Relaxed structures: In2Al2AsSb3

In In2Al2AsSb3, one In atom in 8 (next to 2 As and 2 Sb) was replaced by Mg, Ti or Cd. All runs used one cell of 32 atoms, in which the atoms and the lattice relaxed.

Mg substituting for In (next to 2 As and 2 Sb) in In2Al2AsSb3 (Pmm2), 1 in 8, relaxed in PBEsol (VASP):
{"group": "Fmm2", "cell": {"a": 8.824, "b": 17.299, "c": 25.158}, "sites": [["Al", "16e", 0.247, 0.124, 0.1319], ["Al", "16e", 0.248, 0.1251, 0.8722], ["As", "8b", 0.25, 0.25, 0.1834], ["As", "8d", 0.2493, 0, 0.1829], ["In", "4a", 0, 0, 0.0022], ["In", "4a", 0, 0, 0.2408], ["In", "4a", 0, 0, 0.5036], ["In", "8c", 0, 0.247, 0.7439], ["In", "8c", 0, 0.2487, 0.5019], ["Mg", "4a", 0, 0, 0.7372], ["Sb", "8b", 0.25, 0.25, 0.4342], ["Sb", "8c", 0, 0.1188, 0.8126], ["Sb", "8c", 0, 0.1248, 0.3128], ["Sb", "8c", 0, 0.1253, 0.5729], ["Sb", "8c", 0, 0.1262, 0.0708], ["Sb", "8d", 0.2484, 0, 0.4345]]}

Ti substituting for In (next to 2 As and 2 Sb) in In2Al2AsSb3 (Pmm2), 1 in 8, spin-polarized, relaxed in PBEsol (VASP):
{"group": "Fmm2", "cell": {"a": 8.824, "b": 17.431, "c": 24.877}, "sites": [["Al", "16e", 0.2488, 0.1248, 0.3678], ["Al", "16e", 0.249, 0.1244, 0.6278], ["As", "8b", 0.25, 0.25, 0.3167], ["As", "8d", 0.2447, 0, 0.8151], ["In", "4a", 0, 0, 0.2567], ["In", "4a", 0, 0, 0.4978], ["In", "4a", 0, 0, 0.9965], ["In", "8c", 0, 0.2459, 0.7566], ["In", "8c", 0, 0.2493, 0.998], ["Sb", "8b", 0.25, 0.25, 0.0669], ["Sb", "8c", 0, 0.115, 0.6896], ["Sb", "8c", 0, 0.1253, 0.4287], ["Sb", "8c", 0, 0.1255, 0.9276], ["Sb", "8c", 0, 0.127, 0.1876], ["Sb", "8d", 0.2486, 0, 0.0657], ["Ti", "4a", 0, 0, 0.7616]]}

Cd substituting for In (next to 2 As and 2 Sb) in In2Al2AsSb3 (Pmm2), 1 in 8, relaxed in PBEsol (VASP):
{"group": "Fmm2", "cell": {"a": 8.824, "b": 17.335, "c": 25.127}, "sites": [["Al", "16e", 0.2479, 0.1241, 0.1317], ["Al", "16e", 0.2486, 0.1251, 0.8724], ["As", "8b", 0.25, 0.25, 0.1832], ["As", "8d", 0.2497, 0, 0.1826], ["Cd", "4a", 0, 0, 0.7393], ["In", "4a", 0, 0, 0.0023], ["In", "4a", 0, 0, 0.2406], ["In", "4a", 0, 0, 0.5034], ["In", "8c", 0, 0.2477, 0.7435], ["In", "8c", 0, 0.2491, 0.5021], ["Sb", "8b", 0.25, 0.25, 0.4342], ["Sb", "8c", 0, 0.1208, 0.8128], ["Sb", "8c", 0, 0.1245, 0.3126], ["Sb", "8c", 0, 0.1253, 0.5725], ["Sb", "8c", 0, 0.126, 0.071], ["Sb", "8d", 0.2488, 0, 0.4344]]}
